Relaxed structures: SiC3

Films of SiC3 with (11-20) faces were cut to different thicknesses. Each has the bulk's composition, and bare surfaces. Indices refer to the conventional cell of the ordered crystal (R3m). On the cubic axes of the simpler crystal in which C and Si aren't told apart, (11-20) is of the type {110}. The in-plane lattice was held at the bulk's, and all atoms relaxed.

SiC3 (R3m), relaxed in PBEsol (Quantum ESPRESSO):
{"group": "R3m", "cell": {"a": 2.818, "c": 14.027}, "sites": [["C", "3a", 0, 0, 0.0039], ["C", "3a", 0, 0, 0.113], ["C", "3a", 0, 0, 0.6339], ["Si", "3a", 0, 0, 0.4992]]}

The (11-20) surface of SiC3 (R3m), 4.2 Å film, relaxed in PBEsol (Quantum ESPRESSO):
12
Lattice="4.9505 0.0002 0 -1.6039 4.6092 0 0 0 15.8208" pbc="T T F"
C 2.727 1.852 6.338
Si 2.443 0.083 6.558
C 3.927 2.36 6.908
C -0.735 3.843 7.116
C 4.804 0.041 7.91
C -0.106 1.593 7.91
Si 1.705 2.235 7.91
C 1.869 4.056 7.91
C -0.735 3.843 8.704
C 3.927 2.36 8.912
Si 2.443 0.083 9.262
C 2.727 1.852 9.483

The (11-20) surface of SiC3 (R3m), 5.6 Å film, relaxed in PBEsol (Quantum ESPRESSO):
16
Lattice="4.9505 0.0002 0 -1.6039 4.6092 0 0 0 17.2312" pbc="T T F"
C 2.737 1.822 6.231
Si 2.376 0.091 6.485
C 4.002 2.362 6.749
C -0.837 3.852 6.766
C 4.758 0.073 7.324
C 0.03 1.551 7.309
Si 1.743 2.279 7.706
C 1.853 4.104 7.828
C 2.655 1.799 9.403
Si 0.941 4.583 9.525
C 3.956 2.377 9.907
C -0.772 3.855 9.922
C 4.804 0.057 10.482
C -0.035 1.547 10.465
Si 1.574 2.396 10.746
C 1.935 4.127 11

The (11-20) surface of SiC3 (R3m), 7.1 Å film, relaxed in PBEsol (Quantum ESPRESSO):
20
Lattice="4.9505 0.0002 0 -1.6039 4.6092 0 0 0 18.6416" pbc="T T F"
C 2.761 1.831 6.362
Si 2.425 0.051 6.503
C 3.956 2.388 6.914
C -0.779 3.88 6.938
Si 1.702 2.279 7.795
C -0.106 1.648 7.936
C 1.865 4.074 7.87
C 3.268 4.608 7.94
C 2.636 1.784 9.321
C 4.085 2.281 9.321
C -0.925 3.991 9.321
Si 0.866 4.588 9.321
C -0.106 1.648 10.706
C 3.268 4.608 10.702
Si 1.702 2.279 10.847
C 1.865 4.074 10.772
C 3.956 2.388 11.728
C -0.779 3.88 11.704
Si 2.425 0.051 12.139
C 2.761 1.831 12.28

The (11-20) surface of SiC3 (R3m), 8.5 Å film, relaxed in PBEsol (Quantum ESPRESSO):
24
Lattice="4.9505 0.0002 0 -1.6039 4.6092 0 0 0 20.052" pbc="T T F"
C 2.775 1.833 6.36
Si 2.424 0.053 6.522
C 3.966 2.381 6.932
C -0.759 3.879 6.962
Si 1.699 2.295 7.775
C -0.093 1.644 7.94
C 1.88 4.083 7.873
C 3.281 4.608 7.969
C 2.625 1.779 9.285
Si 0.859 4.587 9.305
C 4.065 2.285 9.367
C -0.935 3.992 9.38
C -0.133 1.687 10.672
Si 1.661 2.283 10.747
C 3.263 4.589 10.685
C 1.823 4.083 10.767
C 4.083 2.303 12.083
C -0.895 3.948 12.112
C 2.682 1.778 12.179
Si 0.897 4.6 12.277
C 4.768 0.077 13.12
C 0.043 1.574 13.09
Si 1.622 2.357 13.53
C 1.973 4.138 13.692
